Computed properties of Ag2Sn3 (P63/mmc)

This crystal was derived from Au2Ge3 (P63/mmc) by replacing Au by Ag, then replacing Ge by Sn.

Our DFT code relaxed the cell in PBEsol, with our DFT code's soft PAW datasets, plane waves to 420 eV, Gaussian smearing of 0.1 eV. A copy was also relaxed with the machine-learned potential PET-OMAD-S.

Computing times, on virtual CPUs of a shared AMD EPYC server
Method | k-points | One run
PBEsol (our DFT code) | 8×8×2 | 28 s on 1 CPU
PET-OMAD-S | n/a | under 1 s on 1 CPU
One run is the wall time to compute the 10-atom cell from scratch, at fixed geometry with those k-points, plus any analysis of its bands, orbitals and charges, which differs between methods.

PBEsol: This metal's shear constants change too much with the k-mesh or smearing to give. The density of states is a broadened average over interpolated bands, and can be 20% or more from the value at the Fermi level itself.

Hexagonal, P63/mmc (No. 194), with a = 4.525 Å, c = 13.438 Å
Sn 2b (0, 0, 1/4), 4f (2/3, 1/3, 0.0686)
Ag 4f (1/3, 2/3, 0.1474)

Property | PBEsol | PET-OMAD-S
Formation energy (eV/atom) | −0.013 | 0.000
Volume per atom (Å³) | 23.83 | 23.66
Bulk modulus (GPa) | 70 | 62
Density of states at E_F (states/eV per atom) | 0.45 | n/a
Highest phonon at Γ (cm⁻¹) | 154 | 165

It has no band gap in PBEsol, and the states at the Fermi level are mainly Sn p. r2SCAN in our DFT code has no result, as it relaxes the parent to another structure. r2SCAN in the program VASP has no result, as it relaxes the parent to another structure.

At 0 K, PBEsol finds no imaginary vibration at the zone centre.